Relaxed structures: Ga4SeS3

Biaxial strain was applied to Ga4SeS3 in the (0001) plane. Positive strain is tensile. The atoms and the rest of the lattice relaxed, so that the only stress is the imposed one.

Ga4SeS3 (P3m1), relaxed in PBE+D3(BJ) (VASP):
{"group": "P3m1", "cell": {"a": 3.633, "c": 15.541}, "sites": [["Ga", "1b", "1/3", "2/3", 0.1736], ["Ga", "1b", "1/3", "2/3", 0.3312], ["Ga", "1c", "2/3", "1/3", 0.6663], ["Ga", "1c", "2/3", "1/3", 0.8235], ["S", "1b", "1/3", "2/3", 0.5975], ["S", "1c", "2/3", "1/3", 0.1048], ["S", "1c", "2/3", "1/3", 0.3998], ["Se", "1b", "1/3", "2/3", 0.9033]]}

Ga4SeS3 (P3m1), relaxed in LDA (GPAW):
{"group": "P3m1", "cell": {"a": 3.597, "c": 15.346}, "sites": [["Ga", "1b", "1/3", "2/3", 0.1738], ["Ga", "1b", "1/3", "2/3", 0.3314], ["Ga", "1c", "2/3", "1/3", 0.6663], ["Ga", "1c", "2/3", "1/3", 0.8236], ["S", "1b", "1/3", "2/3", 0.5964], ["S", "1c", "2/3", "1/3", 0.1038], ["S", "1c", "2/3", "1/3", 0.4011], ["Se", "1b", "1/3", "2/3", 0.9037]]}

Ga4SeS3 (P3m1), relaxed in r2SCAN+D3(BJ) (GPAW):
{"group": "P3m1", "cell": {"a": 3.631, "c": 15.679}, "sites": [["Ga", "1b", "1/3", "2/3", 0.1749], ["Ga", "1b", "1/3", "2/3", 0.3303], ["Ga", "1c", "2/3", "1/3", 0.6674], ["Ga", "1c", "2/3", "1/3", 0.8224], ["S", "1b", "1/3", "2/3", 0.5998], ["S", "1c", "2/3", "1/3", 0.1074], ["S", "1c", "2/3", "1/3", 0.3976], ["Se", "1b", "1/3", "2/3", 0.9001]]}

Ga4SeS3 (P3m1), -0.8% biaxial strain in the (0001) plane, relaxed in PBE+D3(BJ) (VASP):
{"group": "P3m1", "cell": {"a": 3.605, "c": 15.603}, "sites": [["Ga", "1b", "1/3", "2/3", 0.174], ["Ga", "1b", "1/3", "2/3", 0.3309], ["Ga", "1c", "2/3", "1/3", 0.6667], ["Ga", "1c", "2/3", "1/3", 0.8231], ["S", "1b", "1/3", "2/3", 0.5972], ["S", "1c", "2/3", "1/3", 0.1045], ["S", "1c", "2/3", "1/3", 0.4001], ["Se", "1b", "1/3", "2/3", 0.9036]]}

Ga4SeS3 (P3m1), -0.8% biaxial strain in the (0001) plane, relaxed in LDA (GPAW):
{"group": "P3m1", "cell": {"a": 3.568, "c": 15.421}, "sites": [["Ga", "1b", "1/3", "2/3", 0.1742], ["Ga", "1b", "1/3", "2/3", 0.331], ["Ga", "1c", "2/3", "1/3", 0.6668], ["Ga", "1c", "2/3", "1/3", 0.8232], ["S", "1b", "1/3", "2/3", 0.5962], ["S", "1c", "2/3", "1/3", 0.1035], ["S", "1c", "2/3", "1/3", 0.4013], ["Se", "1b", "1/3", "2/3", 0.9039]]}

Ga4SeS3 (P3m1), -0.8% biaxial strain in the (0001) plane, relaxed in r2SCAN+D3(BJ) (GPAW):
{"group": "P3m1", "cell": {"a": 3.602, "c": 15.743}, "sites": [["Ga", "1b", "1/3", "2/3", 0.1753], ["Ga", "1b", "1/3", "2/3", 0.33], ["Ga", "1c", "2/3", "1/3", 0.6678], ["Ga", "1c", "2/3", "1/3", 0.8221], ["S", "1b", "1/3", "2/3", 0.5996], ["S", "1c", "2/3", "1/3", 0.107], ["S", "1c", "2/3", "1/3", 0.3979], ["Se", "1b", "1/3", "2/3", 0.9004]]}

Ga4SeS3 (P3m1), -1.6% biaxial strain in the (0001) plane, relaxed in PBE+D3(BJ) (VASP):
{"group": "P3m1", "cell": {"a": 3.576, "c": 15.665}, "sites": [["Ga", "1b", "1/3", "2/3", 0.1743], ["Ga", "1b", "1/3", "2/3", 0.3305], ["Ga", "1c", "2/3", "1/3", 0.667], ["Ga", "1c", "2/3", "1/3", 0.8228], ["S", "1b", "1/3", "2/3", 0.597], ["S", "1c", "2/3", "1/3", 0.1042], ["S", "1c", "2/3", "1/3", 0.4003], ["Se", "1b", "1/3", "2/3", 0.9038]]}

Ga4SeS3 (P3m1), -1.6% biaxial strain in the (0001) plane, relaxed in LDA (GPAW):
{"group": "P3m1", "cell": {"a": 3.54, "c": 15.494}, "sites": [["Ga", "1b", "1/3", "2/3", 0.1745], ["Ga", "1b", "1/3", "2/3", 0.3305], ["Ga", "1c", "2/3", "1/3", 0.6672], ["Ga", "1c", "2/3", "1/3", 0.8229], ["S", "1b", "1/3", "2/3", 0.596], ["S", "1c", "2/3", "1/3", 0.1033], ["S", "1c", "2/3", "1/3", 0.4015], ["Se", "1b", "1/3", "2/3", 0.9041]]}

Ga4SeS3 (P3m1), -1.6% biaxial strain in the (0001) plane, relaxed in r2SCAN+D3(BJ) (GPAW):
{"group": "P3m1", "cell": {"a": 3.573, "c": 15.81}, "sites": [["Ga", "1b", "1/3", "2/3", 0.1755], ["Ga", "1b", "1/3", "2/3", 0.3296], ["Ga", "1c", "2/3", "1/3", 0.6682], ["Ga", "1c", "2/3", "1/3", 0.8219], ["S", "1b", "1/3", "2/3", 0.5994], ["S", "1c", "2/3", "1/3", 0.1067], ["S", "1c", "2/3", "1/3", 0.3982], ["Se", "1b", "1/3", "2/3", 0.9006]]}

Ga4SeS3 (P3m1), -2.4% biaxial strain in the (0001) plane, relaxed in PBE+D3(BJ) (VASP):
{"group": "P3m1", "cell": {"a": 3.546, "c": 15.725}, "sites": [["Ga", "1b", "1/3", "2/3", 0.1746], ["Ga", "1b", "1/3", "2/3", 0.3302], ["Ga", "1c", "2/3", "1/3", 0.6674], ["Ga", "1c", "2/3", "1/3", 0.8225], ["S", "1b", "1/3", "2/3", 0.5967], ["S", "1c", "2/3", "1/3", 0.1039], ["S", "1c", "2/3", "1/3", 0.4006], ["Se", "1b", "1/3", "2/3", 0.904]]}

Ga4SeS3 (P3m1), -2.4% biaxial strain in the (0001) plane, relaxed in LDA (GPAW):
{"group": "P3m1", "cell": {"a": 3.511, "c": 15.565}, "sites": [["Ga", "1b", "1/3", "2/3", 0.1749], ["Ga", "1b", "1/3", "2/3", 0.3301], ["Ga", "1c", "2/3", "1/3", 0.6676], ["Ga", "1c", "2/3", "1/3", 0.8225], ["S", "1b", "1/3", "2/3", 0.5958], ["S", "1c", "2/3", "1/3", 0.103], ["S", "1c", "2/3", "1/3", 0.4017], ["Se", "1b", "1/3", "2/3", 0.9043]]}

Ga4SeS3 (P3m1), -2.4% biaxial strain in the (0001) plane, relaxed in r2SCAN+D3(BJ) (GPAW):
{"group": "P3m1", "cell": {"a": 3.544, "c": 15.874}, "sites": [["Ga", "1b", "1/3", "2/3", 0.1758], ["Ga", "1b", "1/3", "2/3", 0.3292], ["Ga", "1c", "2/3", "1/3", 0.6686], ["Ga", "1c", "2/3", "1/3", 0.8216], ["S", "1b", "1/3", "2/3", 0.5991], ["S", "1c", "2/3", "1/3", 0.1064], ["S", "1c", "2/3", "1/3", 0.3984], ["Se", "1b", "1/3", "2/3", 0.9009]]}

Ga4SeS3 (P3m1), -2.4% biaxial strain in the (0001) plane, other dimensions held, relaxed in PBE+D3(BJ) (VASP):
{"group": "P3m1", "cell": {"a": 3.546, "c": 15.537}, "sites": [["Ga", "1b", "1/3", "2/3", 0.1739], ["Ga", "1b", "1/3", "2/3", 0.331], ["Ga", "1c", "2/3", "1/3", 0.6666], ["Ga", "1c", "2/3", "1/3", 0.8231], ["S", "1b", "1/3", "2/3", 0.5953], ["S", "1c", "2/3", "1/3", 0.1026], ["S", "1c", "2/3", "1/3", 0.402], ["Se", "1b", "1/3", "2/3", 0.9055]]}

Ga4SeS3 (P3m1), -2.4% biaxial strain in the (0001) plane, other dimensions held, relaxed in LDA (GPAW):
{"group": "P3m1", "cell": {"a": 3.511, "c": 15.347}, "sites": [["Ga", "1b", "1/3", "2/3", 0.1739], ["Ga", "1b", "1/3", "2/3", 0.3311], ["Ga", "1c", "2/3", "1/3", 0.6667], ["Ga", "1c", "2/3", "1/3", 0.8234], ["S", "1b", "1/3", "2/3", 0.594], ["S", "1c", "2/3", "1/3", 0.1012], ["S", "1c", "2/3", "1/3", 0.4035], ["Se", "1b", "1/3", "2/3", 0.9062]]}

Ga4SeS3 (P3m1), -2.4% biaxial strain in the (0001) plane, other dimensions held, relaxed in r2SCAN+D3(BJ) (GPAW):
{"group": "P3m1", "cell": {"a": 3.544, "c": 15.669}, "sites": [["Ga", "1b", "1/3", "2/3", 0.175], ["Ga", "1b", "1/3", "2/3", 0.33], ["Ga", "1c", "2/3", "1/3", 0.6677], ["Ga", "1c", "2/3", "1/3", 0.8224], ["S", "1b", "1/3", "2/3", 0.5976], ["S", "1c", "2/3", "1/3", 0.1048], ["S", "1c", "2/3", "1/3", 0.4], ["Se", "1b", "1/3", "2/3", 0.9026]]}
